Crystal record: Nb6C2O3N (Cm)

Nb6C2O3N was built from Ta3CN2 (Amm2; itself made from TaN by substitution) by replacing Ta by Nb, then replacing 75% of the N by O in an ordered pattern.

r2SCAN: meta-GGA DFT, gave the structure
HSE06: hybrid DFT, relaxed for itself
PBEsol: plane-wave DFT, relaxed for itself

Computing times, on virtual CPUs of a shared AMD EPYC server
Method | k-points | One run
r2SCAN | 7×7×7 | 1.9 min on 1 CPU
PBEsol | 7×7×7 | 1.7 min on 1 CPU
r2SCAN (second run) | 7×7×7 | 98 s on 1 CPU
HSE06 | 7×7×7 | 83 s on 8 CPUs
PBEsol+DMFT (w2dynamics) | 8×8×8 | not given
One run is the wall time to compute the 12-atom cell from scratch, at fixed geometry with those k-points, plus any analysis of its bands, orbitals and charges, which differs between methods. DMFT's k-points and times are for primitive cells, which can have fewer atoms, and one run covers its bands and all the iterations of its loop.

The formation energy's elemental references include diamond-cubic C. HSE06 tends to make a metal's bands too wide and its moments too large, so a GGA is often nearer to measurement. The density of states is a broadened average over interpolated bands, and can be 20% or more from the value at the Fermi level itself.

The crystal is monoclinic (Cm). Its primitive cell in POSCAR format:
Nb6C2O3N
1.0
0 0.025 5.1312
-5.9198 0 0
2.9599 -4.6685 -2.5877
C O N Nb
2 3 1 6
Direct
0.394 0.0008 0.0016
0.3962 0.4982 0.9964
0.6135 0.3029 0.6058
0.0062 0.6956 0.3911
0.0064 0.1974 0.3948
0.6112 0.8016 0.6032
0.9858 0.997 0.994
0.9946 0.5003 0.0006
0.3429 0.5974 0.6849
0.3429 0.0875 0.6849
0.6531 0.9066 0.3212
0.6531 0.4146 0.3212

At 0 K, r2SCAN finds no imaginary vibration at the zone centre. Its r2SCAN energy of mixing from Nb3CN2 and Nb3CO2 in the Amm2 structure is −27 meV/atom.

Property | Method and value
Formation energy (eV/atom) | r2SCAN gives −1.420, HSE06 gives −1.343, PBEsol gives −1.338
Volume per atom (Å³) | r2SCAN gives 11.79, HSE06 gives 11.56, PBEsol gives 11.54
Bulk modulus (GPa) | PBEsol gives 269
Density of states within 0.4 eV of E_F (states/eV per atom) | r2SCAN gives 0.35, HSE06 gives 0.27, PBEsol gives 0.38

It has no band gap in r2SCAN, and the states at the Fermi level are mainly Nb d. It has none in HSE06 either. Dynamical mean-field theory (PBEsol+DMFT in w2dynamics; U = 3.1 eV and J = 0.48 eV on Nb d; a static U of 6 eV on N p and 8 eV on O p) describes the paramagnet at 600 K. Such results depend on U and J, and some true Mott insulators stay metals. The paramagnet is a Fermi liquid. It has a mass enhancement of 1.1 and no large unscreened d moment.